Relaxed structures: Pb3S2Se

One point defect at a time was put into Pb3S2Se: Se vacancy (site 2 of 2); Pb vacancy (site 4 of 6); S-on-Pb antisite (site 6 of 6). The perfect cell has 36 atoms. Its lattice was held, and the atoms relaxed.

Pb3S2Se (Cm), relaxed in r2SCAN:
{"group": "Cm", "cell": {"a": 16.958, "b": 4.166, "c": 10.512, "beta": 111.63}, "sites": [["Pb", "2a", 0.1613, 0, 0.8334], ["Pb", "2a", 0.1656, 0.5, 0.3369], ["Pb", "2a", 0.3269, 0, 0.6612], ["Pb", "2a", 0.3307, 0.5, 0.1761], ["Pb", "2a", 0.498, 0, 0.5018], ["Pb", "2a", 0.4987, 0.5, 0.0155], ["S", "2a", 0.1181, 0, 0.5474], ["S", "2a", 0.1773, 0, 0.1634], ["S", "2a", 0.3408, 0.5, 0.4857], ["S", "2a", 0.451, 0, 0.2172], ["Se", "2a", 0.0087, 0.5, 0.8272], ["Se", "2a", 0.2897, 0.5, 0.876]]}

Pb3S2Se (Cm), relaxed in PBEsol:
{"group": "Cm", "cell": {"a": 16.416, "b": 4.122, "c": 10.26, "beta": 110.35}, "sites": [["Pb", "2a", 0.1582, 0, 0.8381], ["Pb", "2a", 0.162, 0.5, 0.3406], ["Pb", "2a", 0.3232, 0, 0.6635], ["Pb", "2a", 0.3271, 0.5, 0.1795], ["Pb", "2a", 0.4943, 0, 0.5039], ["Pb", "2a", 0.4954, 0.5, 0.0195], ["S", "2a", 0.1215, 0, 0.5446], ["S", "2a", 0.181, 0, 0.1608], ["S", "2a", 0.3448, 0.5, 0.4817], ["S", "2a", 0.4549, 0, 0.2132], ["Se", "2a", 0.0115, 0.5, 0.8237], ["Se", "2a", 0.2929, 0.5, 0.8724]]}

A neutral Se vacancy (site 2 of 2) in Pb3S2Se (Cm), 36-atom cell, relaxed in r2SCAN:
35
Lattice="3.8645 0 -9.7757 -8.4792 -6.2488 0.0085 -8.4792 6.2488 0.0085" pbc="T T T"
Pb -4.949 -2.083 -9.516
Pb 3.483 -0.081 -9.539
Pb -4.996 2.164 -9.53
S -1.859 -2.083 -8.398
S -10.372 -0.074 -8.412
S -1.893 2.157 -8.421
S -5.795 -4.242 -7.85
Pb -8.52 -2.083 -7.887
Pb -0.012 0.023 -7.941
S -5.795 0.076 -7.85
Pb -8.491 2.06 -7.932
S -5.993 4.166 -7.679
Pb -3.453 -4.208 -6.313
Pb -3.453 0.043 -6.313
Pb -3.536 4.166 -6.3
S -8.925 -2.083 -5.086
S -0.285 0.014 -5.11
S -8.764 2.069 -5.102
Pb -6.948 -4.149 -4.744
Pb -6.948 -0.017 -4.744
S -4.198 -2.083 -4.61
S -12.908 -0.008 -4.585
S -4.429 2.091 -4.594
Pb -6.88 4.166 -4.648
Pb -10.412 -0.004 -3.158
Pb -1.933 2.087 -3.166
Pb -1.856 -2.083 -3.09
Se -7.403 -4.251 -1.846
Se -7.403 0.086 -1.846
Pb -13.91 -0.173 -1.46
Pb -5.431 2.256 -1.468
Pb -5.38 -2.083 -1.419
Se -11.322 -2.083 -1.296
Se -2.901 0.014 -1.315
Se -11.381 2.069 -1.307

A neutral Se vacancy (site 2 of 2) in Pb3S2Se (Cm), 36-atom cell, relaxed in PBEsol:
35
Lattice="3.6501 0 -9.589 -8.2076 -6.1831 -0.0702 -8.2076 6.1831 -0.0702" pbc="T T T"
Pb -4.871 2.155 -9.462
Pb -4.812 -2.061 -9.436
Pb 3.336 -0.094 -9.392
S -10.215 -0.103 -8.336
S -2.008 2.164 -8.266
S -1.953 -2.061 -8.238
Pb -8.232 -2.061 -7.89
Pb -8.231 2.041 -7.886
S -5.754 -4.22 -7.753
Pb -0.023 0.02 -7.815
S -5.754 0.098 -7.753
S -5.978 4.122 -7.562
Pb -3.319 -4.156 -6.285
Pb -3.319 0.034 -6.285
Pb -3.355 4.122 -6.3
S -8.784 -2.061 -5.074
S -0.407 0.021 -4.963
S -8.614 2.04 -5.033
Pb -6.656 -4.119 -4.784
Pb -6.656 -0.003 -4.784
S -12.634 0.017 -4.598
Pb -6.613 4.122 -4.647
S -4.164 -2.061 -4.534
S -4.427 2.044 -4.528
Pb -10.004 -0.006 -3.266
Pb -1.796 2.067 -3.196
Pb -1.762 -2.061 -3.077
Se -7.265 -4.211 -1.86
Se -7.265 0.089 -1.86
Pb -13.411 -0.165 -1.627
Pb -5.204 2.226 -1.557
Pb -5.162 -2.061 -1.485
Se -11.128 2.012 -1.362
Se -11.028 -2.061 -1.339
Se -2.921 0.049 -1.292

A neutral Pb vacancy (site 4 of 6) in Pb3S2Se (Cm), 36-atom cell, relaxed in r2SCAN:
35
Lattice="3.8645 0 -9.7757 -8.4792 -6.2488 0.0085 -8.4792 6.2488 0.0085" pbc="T T T"
Pb -4.883 -2.083 -9.55
Pb -13.095 -0.056 -9.518
Pb -4.616 2.139 -9.527
S -10.557 0.127 -8.336
S -2.077 1.956 -8.345
S -2.344 -2.083 -8.194
Pb 0.325 0.006 -8.064
Pb -8.154 2.077 -8.056
Pb -8.73 -2.083 -7.822
S -6.176 4.166 -7.704
S -6.347 -4.16 -7.61
S -6.347 -0.006 -7.61
Pb -3.117 0.102 -6.534
Pb -11.596 1.981 -6.525
S -8.955 -2.083 -4.976
S -0.762 0.029 -5.03
S -9.241 2.054 -5.021
Pb -6.253 4.166 -4.963
Pb -6.58 -4.13 -4.847
Pb -6.58 -0.036 -4.847
S -4.709 -2.083 -4.395
S -13.079 0.053 -4.421
S -4.599 2.03 -4.43
Pb -10.16 -0.083 -3.399
Pb -1.681 2.166 -3.408
Pb -1.606 -2.083 -3.332
Se -7.64 4.166 -1.688
Se -7.736 -4.141 -1.632
Pb -5.153 -2.083 -1.568
Se -7.736 -0.025 -1.632
Pb -13.583 0.051 -1.586
Pb -5.104 2.032 -1.595
Se -3.067 -0.015 -1.207
Se -11.547 2.098 -1.198
Se -11.651 -2.083 -1.144

A neutral Pb vacancy (site 4 of 6) in Pb3S2Se (Cm), 36-atom cell, relaxed in PBEsol:
35
Lattice="3.6501 0 -9.589 -8.2076 -6.1831 -0.0702 -8.2076 6.1831 -0.0702" pbc="T T T"
Pb -4.923 -2.061 -9.359
Pb -4.727 2.108 -9.384
Pb 3.48 -0.047 -9.314
S -10.28 0.104 -8.297
S -2.09 -2.061 -8.15
S -2.073 1.957 -8.227
Pb -8.139 2.093 -7.955
Pb 0.069 -0.032 -7.885
Pb -8.566 -2.061 -7.79
S -5.99 -4.132 -7.652
S -5.99 0.01 -7.652
S -6.024 4.122 -7.703
Pb -3.223 -4.203 -6.361
Pb -3.223 0.081 -6.361
S -8.864 2.039 -5.062
S -8.712 -2.061 -5.008
S -0.656 0.022 -4.992
Pb -6.119 4.122 -4.936
Pb -6.531 -4.069 -4.796
Pb -6.531 -0.053 -4.796
S -12.661 0.097 -4.488
S -4.504 -2.061 -4.449
S -4.454 1.964 -4.418
Pb -9.971 -0.052 -3.357
Pb -1.61 -2.061 -3.294
Pb -1.763 2.113 -3.286
Se -7.364 -4.112 -1.78
Se -7.364 -0.01 -1.78
Se -7.326 4.122 -1.83
Pb -13.286 0.071 -1.611
Pb -5.098 -2.061 -1.532
Pb -5.078 1.99 -1.541
Se -11.111 -2.061 -1.271
Se -2.869 -0.006 -1.26
Se -11.077 2.067 -1.331

A neutral S-on-Pb antisite (site 6 of 6) in Pb3S2Se (Cm), 36-atom cell, relaxed in r2SCAN:
36
Lattice="3.8645 0 -9.7757 -8.4792 -6.2488 0.0085 -8.4792 6.2488 0.0085" pbc="T T T"
Pb 3.693 0.023 -9.499
Pb -4.787 2.059 -9.49
S -10.694 0.074 -8.197
S -2.214 2.009 -8.206
Pb -7.922 -2.083 -8.097
S -1.801 -2.083 -8.086
Pb 0.281 -0.001 -7.966
Pb -8.198 2.084 -7.957
S -6.163 4.166 -7.713
S -6.14 -4.155 -7.586
S -6.14 -0.011 -7.586
Pb -3.093 -4.046 -6.571
Pb -11.489 -2.083 -6.552
Pb -3.093 -0.12 -6.571
S -9.172 -2.083 -5.035
Pb -6.537 -4.149 -4.882
Pb -6.537 -0.017 -4.882
S -0.743 0.045 -4.928
S -9.222 2.038 -4.92
Pb -6.513 4.166 -4.906
S -13.176 -0.012 -4.461
S -4.697 2.095 -4.47
S -4.714 -2.083 -4.358
Pb -10.226 -0.044 -3.357
Pb -1.746 2.126 -3.365
Pb -1.647 -2.083 -3.29
Se -7.806 -3.883 -1.585
Se -7.806 -0.283 -1.585
Pb -13.725 0.029 -1.626
Pb -5.246 2.054 -1.634
Se -7.723 4.166 -1.634
Pb -5.047 -2.083 -1.451
Se -11.913 -2.083 -1.26
Se -3.122 0.073 -1.122
Se -11.601 2.01 -1.114
S -8.527 -2.083 -0.459

A neutral S-on-Pb antisite (site 6 of 6) in Pb3S2Se (Cm), 36-atom cell, relaxed in PBEsol:
36
Lattice="3.6501 0 -9.589 -8.2076 -6.1831 -0.0702 -8.2076 6.1831 -0.0702" pbc="T T T"
Pb -4.774 2.055 -9.379
Pb 3.433 0.007 -9.309
S -10.341 0.065 -8.223
S -2.133 1.996 -8.152
Pb -7.774 -2.061 -8.068
S -1.845 -2.061 -8.024
Pb -8.084 2.047 -7.855
Pb 0.124 0.014 -7.785
S -5.983 4.122 -7.642
S -5.961 -4.114 -7.526
S -5.961 -0.008 -7.526
Pb -11.222 -2.061 -6.556
Pb -3.174 -4.034 -6.449
Pb -3.174 -0.089 -6.449
S -8.826 -2.061 -5.074
S -8.87 2.025 -4.962
S -0.662 0.037 -4.892
Pb -6.461 -4.101 -4.821
Pb -6.461 -0.021 -4.821
Pb -6.405 4.122 -4.847
S -12.724 0.009 -4.577
S -4.516 2.052 -4.507
S -4.544 -2.061 -4.388
Pb -9.975 -0.038 -3.385
Pb -1.684 -2.061 -3.254
Pb -1.768 2.099 -3.315
Pb -13.352 0.046 -1.708
Se -7.436 4.122 -1.733
Se -7.541 -3.856 -1.598
Se -7.541 -0.266 -1.598
Pb -5.144 2.015 -1.638
Se -11.499 -2.061 -1.42
Pb -4.932 -2.061 -1.4
Se -11.176 1.987 -1.25
Se -2.968 0.074 -1.18
S -8.277 -2.061 -0.448
